Relaxed structures: InAlN2

Films of InAlN2 with (100) faces were cut to different thicknesses. Each has the bulk's composition, and bare surfaces. Indices refer to the conventional cell of the ordered crystal (Pna21). The in-plane lattice was held at the bulk's, and all atoms relaxed.

The (100) surface of InAlN2 (Pna21), 5.7 Å film, relaxed in PBEsol (VASP):
16
Lattice="6.6363 0 0 0 5.3632 0 0 0 17.0417" pbc="T T F"
N 5.679 0.522 6.576
N 2.652 0.822 6.735
In 5.745 2.559 6.802
Al 2.52 2.551 7.091
Al 4.129 0.009 7.426
In 0.881 5.358 7.357
N 4.015 3.503 7.471
N 0.924 3.232 7.666
N 4.242 0.551 9.375
N 0.697 0.822 9.571
Al 0.811 2.691 9.616
In 4.199 2.676 9.684
Al 5.838 5.233 9.951
In 2.427 5.241 10.24
N 5.97 3.503 10.307
N 2.361 3.204 10.466

The (100) surface of InAlN2 (Pna21), 8.6 Å film, relaxed in PBEsol (VASP):
24
Lattice="6.6363 0 0 0 5.3632 0 0 0 19.8991" pbc="T T F"
N 5.676 0.507 6.538
In 5.754 2.541 6.74
N 2.635 0.802 6.78
Al 2.503 2.544 7.038
N 4.011 3.494 7.448
In 0.842 0.014 7.472
Al 4.145 0.021 7.467
N 0.921 3.228 7.677
N 4.293 0.51 9.377
In 4.171 2.679 9.532
N 0.681 0.786 9.568
Al 0.809 2.665 9.554
N 5.956 3.467 10.331
Al 5.827 5.346 10.345
In 2.466 5.36 10.368
N 2.343 3.191 10.522
N 5.715 0.547 12.222
Al 2.492 2.703 12.432
In 5.795 2.696 12.427
N 2.625 0.812 12.451
Al 4.133 5.226 12.861
N 4.001 3.483 13.119
In 0.882 5.223 13.159
N 0.961 3.188 13.361

The (100) surface of InAlN2 (Pna21), 11.4 Å film, relaxed in PBEsol (VASP):
32
Lattice="6.6363 0 0 0 5.3632 0 0 0 22.7564" pbc="T T F"
N 5.685 0.501 6.542
In 5.762 2.536 6.731
N 2.633 0.797 6.775
Al 2.503 2.541 7.023
N 4.013 3.49 7.44
In 0.845 0.017 7.504
Al 4.146 0.021 7.466
N 0.927 3.225 7.681
N 4.295 0.502 9.364
Al 0.82 2.655 9.547
In 4.165 2.665 9.504
N 0.688 0.778 9.595
N 5.955 3.466 10.318
In 2.493 0.006 10.422
Al 5.812 5.355 10.375
N 2.348 3.195 10.533
N 5.666 0.514 12.224
In 5.811 2.688 12.334
N 2.637 0.784 12.438
Al 2.494 2.674 12.382
N 4.006 3.46 13.162
Al 4.138 5.336 13.21
In 0.847 5.347 13.252
N 0.977 3.183 13.392
N 4.245 0.543 15.075
N 0.695 0.809 15.317
Al 0.828 2.703 15.291
In 4.163 2.699 15.253
Al 5.822 5.222 15.734
N 5.951 3.479 15.982
In 2.444 5.218 16.025
N 2.367 3.182 16.214

The (100) surface of InAlN2 (Pna21), 14.3 Å film, relaxed in PBEsol (VASP):
40
Lattice="6.6363 0 0 0 5.3632 0 0 0 25.6137" pbc="T T F"
N 5.684 0.498 6.547
In 5.761 2.534 6.73
N 2.632 0.795 6.767
Al 2.502 2.538 7.016
N 4.011 3.487 7.438
In 0.847 0.015 7.506
Al 4.142 0.02 7.467
N 0.928 3.222 7.679
N 4.287 0.497 9.365
Al 0.82 2.652 9.542
In 4.158 2.661 9.5
N 0.688 0.776 9.594
N 5.952 3.464 10.312
In 2.489 0.009 10.446
Al 5.809 5.356 10.373
N 2.343 3.194 10.537
N 5.662 0.509 12.212
In 5.817 2.676 12.313
Al 2.485 2.665 12.377
N 2.631 0.779 12.461
N 4.005 3.46 13.153
Al 4.151 5.347 13.237
In 0.82 5.358 13.301
N 0.974 3.191 13.401
N 4.293 0.512 15.077
Al 0.827 2.674 15.241
In 4.147 2.69 15.168
N 0.684 0.782 15.301
N 5.948 3.458 16.019
In 2.478 5.343 16.114
Al 5.817 5.334 16.072
N 2.35 3.179 16.249
N 5.708 0.541 17.935
Al 2.494 2.701 18.147
In 5.789 2.697 18.108
N 2.625 0.806 18.175
Al 4.134 5.219 18.597
N 4.004 3.476 18.846
In 0.875 5.215 18.884
N 0.952 3.179 19.067
